Computed properties of Cu2SnS3 (Cm)

This crystal was modelled from Cu2SnS3 (Cc) by rearranging the Cu and Sn atoms into a pattern of space group Cm.

VASP relaxed the cell in r2SCAN, with PBE PAW potentials (S, Cu, Sn_d), a 500 eV cutoff, Gaussian smearing of 0.1 eV. A copy was also relaxed with PBE (GPAW) and the machine-learned potential PET-OMAD-S.

Computing times, on virtual CPUs of a shared server
Method | k-points | One run
r2SCAN (VASP) | 6×6×5 | not given
r2SCAN (GPAW) | 6×6×5 | 9.2 min on 8 CPUs
PBE (GPAW) | 6×6×5 | 3.9 min on 8 CPUs
LAK (VASP) | 6×6×5 | not given
HSE06 (VASP) | 3×3×3 | not given
PET-OMAD-S | n/a | under 1 s on 1 CPU
One run is the wall time to compute the 12-atom cell from scratch, at fixed geometry with those k-points, plus any analysis of its bands, orbitals and charges, which differs between methods.

The density of states is a broadened average over interpolated bands, and can be 20% or more from the value at the Fermi level itself. The formation energy's elemental references include the S8 molecule.

Formation energy (eV/atom): r2SCAN gives −0.362, PBE gives −0.285, PET-OMAD-S gives −0.311
Volume per atom (Å³): r2SCAN gives 20.08, PBE gives 20.83, PET-OMAD-S gives 19.56
Bulk modulus (GPa): PET-OMAD-S gives 71
Density of states within 0.4 eV of E_F (states/eV per atom): r2SCAN gives 0.32, PBE gives 0.41

It has no band gap in r2SCAN, and the states at the Fermi level are mainly Cu d and S p.

A sample of this composition has been made, with a cell that fits Cc (quoted by Chen et al., 2017).

At 0 K, PET-OMAD-S finds no imaginary vibration at the zone centre. In r2SCAN another ordering, of space group Cc, lies 71 meV/atom lower.

The crystal is monoclinic (Cm). Its primitive cell in POSCAR format:
Cu2SnS3
1.0
3.3343 -5.7674 0.0062
3.3326 5.7684 0.0038
-2.2126 0.001 6.2629
S Cu Sn
6 4 2
Direct
0.071 0.2536 0.4287
0.2364 0.0856 0.8751
0.8685 0.402 0.874
0.4044 0.9202 0.4287
0.5528 0.7177 0.874
0.7271 0.5763 0.3948
0.6053 0.4545 0.0358
0.7607 0.2884 0.5001
0.4393 0.6099 0.5001
0.0846 0.9338 0.4993
0.2755 0.7911 0.0442
0.9419 0.1247 0.0442